Cd2ScInGa2O8 (C2/m)

Cd2ScInGa2O8 was derived from CdInAlO4 (Imma; itself made from CdIn2O4 by substitution) by replacing Al by Ga, then replacing 50% of the In by Sc in an ordered pattern.

The geometry is from PBEsol (VASP, 520 eV cutoff) under symmetry constraints. Single-point runs followed with r2SCAN (GPAW) and RPBE (Quantum ESPRESSO). Values from the machine-learned potential SevenNet-l3i5 follow a separate relaxation.

Computing times, on virtual CPUs of a shared server
Method | k-points | One run
PBEsol (VASP) | 5×5×5 | not given
RPBE (Quantum ESPRESSO) | 5×5×5 | 5 min on 4 CPUs
r2SCAN (GPAW) | 5×5×5 | not given
SevenNet-l3i5 | n/a | under 1 s on 1 CPU
One run is the wall time to compute the 14-atom cell from scratch, at fixed geometry with those k-points, plus any analysis of its bands, orbitals and charges, which differs between methods.

{"space_group": "C2/m (No. 12)", "abc_angstrom": [10.845, 6.178, 6.368], "angles": [90, 125.17, 90], "sites": [["O", "4i", 0.2389, 0, 0.201], ["O", "4i", 0.7565, 0, 0.2137], ["O", "8j", 0.4751, 0.2726, 0.2194], ["Ga", "4e", 0.25, 0.25, 0], ["Cd", "4i", 0.373, 0, 0.6196], ["Sc", "2a", 0, 0, 0], ["In", "2c", 0, 0, 0.5]]}

Sc has 6 O at 2.11 to 2.13 Å; Cd has 4 O at 2.16 to 2.19 Å; In has 6 O at 2.16 to 2.18 Å.

Property | Method and value
Band gap (eV) | PBEsol gives 1.56, r2SCAN gives 2.14, RPBE gives 1.80
Formation energy (eV/atom) | PBEsol gives −1.953, SevenNet-l3i5 gives −1.871
Volume per atom (Å³) | PBEsol gives 12.46, SevenNet-l3i5 gives 12.92
Bulk modulus (GPa) | SevenNet-l3i5 gives 142
Harmonic-mean electron mass (m_e) | PBEsol gives 0.219

In PBEsol the gap is indirect; the valence edge is mainly O p.

At 0 K, SevenNet-l3i5 finds no imaginary vibration at the zone centre. Its PBEsol energy of mixing from CdInGaO4 and CdScGaO4 in the Imma structure is +7 meV/atom.